Relaxed structures: CdZnO2

Biaxial strain was applied to CdZnO2 in the (001) plane. Positive strain is tensile. Indices refer to the conventional cell of the ordered crystal (P-4m2). The atoms and the rest of the lattice relaxed, so that the only stress is the imposed one.

CdZnO2 (P-4m2), -2.4% biaxial strain in the (001) plane, relaxed in PBEsol (VASP):
{"group": "P-4m2", "cell": {"a": 3.285, "c": 5.083}, "sites": [["Cd", "1c", 0.5, 0.5, 0.5], ["O", "2g", 0, 0.5, 0.7837], ["Zn", "1a", 0, 0, 0]]}

CdZnO2 (P-4m2), -2.4% biaxial strain in the (001) plane, relaxed in LDA (SIESTA):
{"group": "P-4m2", "cell": {"a": 3.245, "c": 5.028}, "sites": [["Cd", "1c", 0.5, 0.5, 0.5], ["O", "2g", 0, 0.5, 0.7836], ["Zn", "1a", 0, 0, 0]]}

CdZnO2 (P-4m2), -1.2% biaxial strain in the (001) plane, relaxed in PBEsol (VASP):
{"group": "P-4m2", "cell": {"a": 3.325, "c": 4.996}, "sites": [["Cd", "1c", 0.5, 0.5, 0.5], ["O", "2g", 0, 0.5, 0.7845], ["Zn", "1a", 0, 0, 0]]}

CdZnO2 (P-4m2), -1.2% biaxial strain in the (001) plane, relaxed in LDA (SIESTA):
{"group": "P-4m2", "cell": {"a": 3.285, "c": 4.938}, "sites": [["Cd", "1c", 0.5, 0.5, 0.5], ["O", "2g", 0, 0.5, 0.7844], ["Zn", "1a", 0, 0, 0]]}

CdZnO2 (P-4m2), +1.2% biaxial strain in the (001) plane, relaxed in PBEsol (VASP):
{"group": "P-4m2", "cell": {"a": 3.406, "c": 4.812}, "sites": [["Cd", "1c", 0.5, 0.5, 0.5], ["O", "2g", 0, 0.5, 0.7863], ["Zn", "1a", 0, 0, 0]]}

CdZnO2 (P-4m2), +1.2% biaxial strain in the (001) plane, relaxed in LDA (SIESTA):
{"group": "P-4m2", "cell": {"a": 3.365, "c": 4.745}, "sites": [["Cd", "1c", 0.5, 0.5, 0.5], ["O", "2g", 0, 0.5, 0.7865], ["Zn", "1a", 0, 0, 0]]}

CdZnO2 (P-4m2), +2.4% biaxial strain in the (001) plane, relaxed in PBEsol (VASP):
{"group": "P-4m2", "cell": {"a": 3.447, "c": 4.715}, "sites": [["Cd", "1c", 0.5, 0.5, 0.5], ["O", "2g", 0, 0.5, 0.7873], ["Zn", "1a", 0, 0, 0]]}

CdZnO2 (P-4m2), +2.4% biaxial strain in the (001) plane, relaxed in LDA (SIESTA):
{"group": "P-4m2", "cell": {"a": 3.405, "c": 4.641}, "sites": [["Cd", "1c", 0.5, 0.5, 0.5], ["O", "2g", 0, 0.5, 0.7877], ["Zn", "1a", 0, 0, 0]]}

CdZnO2 (P-4m2), +2.4% biaxial strain in the (001) plane, other dimensions held, relaxed in PBEsol (VASP):
{"group": "P-4m2", "cell": {"a": 3.447, "c": 4.906}, "sites": [["Cd", "1c", 0.5, 0.5, 0.5], ["O", "2g", 0, 0.5, 0.7852], ["Zn", "1a", 0, 0, 0]]}

CdZnO2 (P-4m2), +2.4% biaxial strain in the (001) plane, other dimensions held, relaxed in LDA (SIESTA):
{"group": "P-4m2", "cell": {"a": 3.405, "c": 4.841}, "sites": [["Cd", "1c", 0.5, 0.5, 0.5], ["O", "2g", 0, 0.5, 0.7855], ["Zn", "1a", 0, 0, 0]]}
